Relaxed structures: Hf2Zr3O10

The amount of N in Hf2Zr3O10 was varied, by putting it in place of one O atom (site 3 of 3) in cells of 30 and 15 atoms. In each cell the atoms and the lattice relaxed.

N substituting for O (site 3 of 3) in Hf2Zr3O10 (I4/mmm), 5% N, relaxed in PBE (VASP):
{"group": "C222", "cell": {"a": 5.093, "b": 25.807, "c": 5.095}, "sites": [["Hf", "8l", 0.2497, 0.1504, 0.7494], ["N", "2d", 0, 0, 0.5], ["O", "2a", 0, 0, 0], ["O", "2b", 0, 0.5, 0], ["O", "2c", 0, 0.5, 0.5], ["O", "4g", 0, 0.0971, 0], ["O", "4g", 0, 0.1943, 0], ["O", "4g", 0, 0.2947, 0], ["O", "4g", 0, 0.3949, 0], ["O", "4h", 0, 0.1062, 0.5], ["O", "4h", 0, 0.2057, 0.5], ["O", "4h", 0, 0.3058, 0.5], ["O", "4h", 0, 0.4029, 0.5], ["Zr", "4k", 0.25, 0.25, 0.2497], ["Zr", "8l", 0.2499, 0.0511, 0.2499]]}

N substituting for O (site 3 of 3) in Hf2Zr3O10 (I4/mmm), 10% N, spin-polarized, relaxed in PBE (VASP):
15
Lattice="0 -3.5986 0 -3.5986 0 0 1.7993 -1.7993 -13.0401" pbc="T T T"
O -1.799 -3.599 -11.927
O 0 -1.799 -11.552
Hf -1.799 -1.799 -10.455
O -1.799 -3.599 -9.338
O 0 -1.799 -9.033
Zr 0 -3.599 -7.885
N -1.799 -3.599 -6.52
O 0 -1.799 -6.52
Zr -1.799 -1.799 -5.155
O 0 -1.799 -4.007
O -1.799 -3.599 -3.702
Hf 0 -3.599 -2.585
O 0 -1.799 -1.488
O -1.799 -3.599 -1.113
Zr -1.799 -1.799 0
